TiFe3Co2 (Cmmm)

The starting structure is that of CoFe (Pm-3m), with 1/3 of the Co replaced by Ti in one ordered arrangement.

PBE: plane-wave DFT (VASP), gave the structure
PET-OMat-S: machine-learned potential, relaxed for itself

Computing times, on virtual CPUs of a shared server
Method | k-points | One run
PBE (VASP) | 9×9×12 | 3.1 min on 6 CPUs
PET-OMat-S | n/a | under 1 s on 1 CPU
One run is the wall time to compute the 6-atom cell from scratch, at fixed geometry with those k-points, plus any analysis of its bands, orbitals and charges, which differs between methods.

The spins were started parallel, and another order may lie lower. The k-mesh alone can make changes of about 3% in the density of states, so its trend here is hardly resolved.

The crystal is orthorhombic (Cmmm). Its primitive cell in JSON:
{"lattice_angstrom": [[0.0, 2.0022, -6.084], [0.0, 2.0022, 6.084], [2.9507, 0.0, 0.0]], "species": ["Ti", "Fe", "Fe", "Fe", "Co", "Co"], "fractional": [[0.5, 0.5, 0.5], [0.3288, 0.6712, 0.0], [0.6712, 0.3288, 0.0], [0.0, 0.0, 0.0], [0.8324, 0.1676, 0.5], [0.1676, 0.8324, 0.5]]}

At 0 K, PET-OMat-S finds no imaginary vibration in a supercell of 12 atoms.

Formation energy (eV/atom): PET-OMat-S gives −0.119
Volume per atom (Å³): PET-OMat-S gives 12.02
Bulk modulus (GPa): PET-OMat-S gives 159